HfMoCo4 (F-43m)

HfMoCo4 was derived from TiMoCo4 (F-43m; itself made from TaCo2 by substitution) by replacing Ti by Hf.

How was it computed?
PBEsol: plane-wave DFT (VASP), gave the structure
PET-OMat-S: machine-learned potential, relaxed for itself
PBE: plane-wave DFT (GPAW), relaxed for itself

Computing times, on virtual CPUs of a shared server
Method | k-points | One run
PBEsol (VASP) | 9×9×9 | not given
PBE (GPAW) | 9×9×9 | 98 s on 2 CPUs
LAK (VASP) | 9×9×9 | not given
PET-OMat-S | n/a | under 1 s on 1 CPU
One run is the wall time to compute the 6-atom cell from scratch, at fixed geometry with those k-points, plus any analysis of its bands, orbitals and charges, which differs between methods.

The density of states is a broadened average over interpolated bands, and can be 20% or more from the value at the Fermi level itself. The properties listed below are for a state with no moment on Co.

Where are the atoms?
data_HfMoCo4
_symmetry_space_group_name_H-M 'F-43m'
_symmetry_Int_Tables_number 216
_cell_length_a 6.643
_cell_length_b 6.643
_cell_length_c 6.643
_cell_angle_alpha 90
_cell_angle_beta 90
_cell_angle_gamma 90
loop_
_atom_site_label
_atom_site_fract_x
_atom_site_fract_y
_atom_site_fract_z
Hf1 0.25 0.25 0.25
Co1 0.1247 0.1247 0.6247
Mo1 0 0 0

What does the calculation predict?
Property | PBEsol | PET-OMat-S | PBE
Formation energy (eV/atom) | −0.171 | −0.127 | n/a
Volume per atom (Å³) | 12.21 | 12.73 | 12.79
Bulk modulus (GPa) | n/a | 180 | n/a
Density of states at E_F (states/eV per atom) | 1.59 | n/a | 1.72

It has no band gap in PBEsol, and the states at the Fermi level are mainly Co d.

What is known of its stability?
At 0 K, PET-OMat-S finds a vibration that is very soft or unstable.